Relaxed structures: NaTaI6

In NaTaI6, every Na atom was replaced by Li, K, Rb or Ag. Each began in the structure of NaTaI6, and the atoms and the lattice relaxed within its symmetry.

LiTaI6 (C2/m), relaxed in rev-vdW-DF2 (VASP):
{"group": "C2/m", "cell": {"a": 7.124, "b": 12.189, "c": 7.086, "beta": 111.54}, "sites": [["I", "4i", 0.234, 0.5, 0.2683], ["I", "8j", 0.241, 0.3371, 0.744], ["Li", "2a", 0, 0, 0], ["Ta", "2d", 0, 0.5, 0.5]]}

LiTaI6 (C2/m), relaxed in r2SCAN+D3(BJ) (VASP):
{"group": "C2/m", "cell": {"a": 7.152, "b": 12.322, "c": 7.104, "beta": 111.63}, "sites": [["I", "4i", 0.2324, 0.5, 0.2704], ["I", "8j", 0.2405, 0.3399, 0.7443], ["Li", "2a", 0, 0, 0], ["Ta", "2d", 0, 0.5, 0.5]]}

KTaI6 (C2/m), unstable to distortion according to a learned potential, relaxed in rev-vdW-DF2 (VASP):
{"group": "C2/m", "cell": {"a": 8.479, "b": 11.617, "c": 6.965, "beta": 104.52}, "sites": [["I", "4i", 0.2271, 0, 0.6423], ["I", "8j", 0.1358, 0.331, 0.7709], ["K", "2a", 0, 0, 0], ["Ta", "2d", 0, 0.5, 0.5]]}

KTaI6 (C2/m), unstable to distortion according to a learned potential, relaxed in r2SCAN+D3(BJ) (VASP):
{"group": "C2/m", "cell": {"a": 8.492, "b": 11.771, "c": 6.985, "beta": 104.89}, "sites": [["I", "4i", 0.2303, 0, 0.6448], ["I", "8j", 0.1387, 0.3335, 0.7687], ["K", "2a", 0, 0, 0], ["Ta", "2d", 0, 0.5, 0.5]]}

RbTaI6 (C2/m), unstable to distortion according to a learned potential, relaxed in HSE06+D3 (VASP):
{"group": "C2/m", "cell": {"a": 9.158, "b": 11.338, "c": 7.25, "beta": 108.83}, "sites": [["I", "4i", 0.2227, 0, 0.5681], ["I", "8j", 0.1072, 0.3292, 0.778], ["Rb", "2a", 0, 0, 0], ["Ta", "2d", 0, 0.5, 0.5]]}

RbTaI6 (C2/m), unstable to distortion according to a learned potential, relaxed in rev-vdW-DF2 (VASP):
{"group": "C2/m", "cell": {"a": 9.022, "b": 10.948, "c": 7.059, "beta": 106.7}, "sites": [["I", "4i", 0.2181, 0, 0.5786], ["I", "8j", 0.105, 0.322, 0.7826], ["Rb", "2a", 0, 0, 0], ["Ta", "2d", 0, 0.5, 0.5]]}

RbTaI6 (C2/m), unstable to distortion according to a learned potential, relaxed in r2SCAN+D3(BJ) (VASP):
{"group": "C2/m", "cell": {"a": 9.059, "b": 11.058, "c": 7.112, "beta": 107.35}, "sites": [["I", "4i", 0.2195, 0, 0.5753], ["I", "8j", 0.1058, 0.3242, 0.7812], ["Rb", "2a", 0, 0, 0], ["Ta", "2d", 0, 0.5, 0.5]]}

AgTaI6 (C2/m), unstable to distortion according to a learned potential, relaxed in HSE06+D3 (VASP):
{"group": "C2/m", "cell": {"a": 7.388, "b": 12.524, "c": 7.247, "beta": 111.99}, "sites": [["Ag", "2a", 0, 0, 0], ["I", "4i", 0.2281, 0.5, 0.2828], ["I", "8j", 0.2282, 0.3406, 0.7404], ["Ta", "2d", 0, 0.5, 0.5]]}

AgTaI6 (C2/m), unstable to distortion according to a learned potential, relaxed in rev-vdW-DF2 (VASP):
{"group": "C2/m", "cell": {"a": 7.215, "b": 12.125, "c": 7.094, "beta": 110.57}, "sites": [["Ag", "2a", 0, 0, 0], ["I", "4i", 0.2388, 0.5, 0.2733], ["I", "8j", 0.2293, 0.3338, 0.7413], ["Ta", "2d", 0, 0.5, 0.5]]}

AgTaI6 (C2/m), unstable to distortion according to a learned potential, relaxed in r2SCAN+D3(BJ) (VASP):
{"group": "C2/m", "cell": {"a": 7.224, "b": 12.277, "c": 7.108, "beta": 110.27}, "sites": [["Ag", "2a", 0, 0, 0], ["I", "4i", 0.2374, 0.5, 0.2736], ["I", "8j", 0.2289, 0.3371, 0.7404], ["Ta", "2d", 0, 0.5, 0.5]]}

AgTaI6 (C2/m), held on the lattice of NaTaI6, relaxed in HSE06+D3 (VASP):
{"group": "C2/m", "cell": {"a": 7.584, "b": 12.47, "c": 7.333, "beta": 109.49}, "sites": [["Ag", "2a", 0, 0, 0], ["I", "4i", 0.2293, 0.5, 0.2847], ["I", "8j", 0.22, 0.3436, 0.7376], ["Ta", "2d", 0, 0.5, 0.5]]}

AgTaI6 (C2/m), held on the lattice of NaTaI6, relaxed in rev-vdW-DF2 (VASP):
{"group": "C2/m", "cell": {"a": 7.435, "b": 12.121, "c": 7.227, "beta": 108.92}, "sites": [["Ag", "2a", 0, 0, 0], ["I", "4i", 0.2389, 0.5, 0.2779], ["I", "8j", 0.2226, 0.3373, 0.7396], ["Ta", "2d", 0, 0.5, 0.5]]}

AgTaI6 (C2/m), held on the lattice of NaTaI6, relaxed in r2SCAN+D3(BJ) (VASP):
{"group": "C2/m", "cell": {"a": 7.417, "b": 12.259, "c": 7.23, "beta": 108.81}, "sites": [["Ag", "2a", 0, 0, 0], ["I", "4i", 0.2369, 0.5, 0.2769], ["I", "8j", 0.2231, 0.3398, 0.7383], ["Ta", "2d", 0, 0.5, 0.5]]}
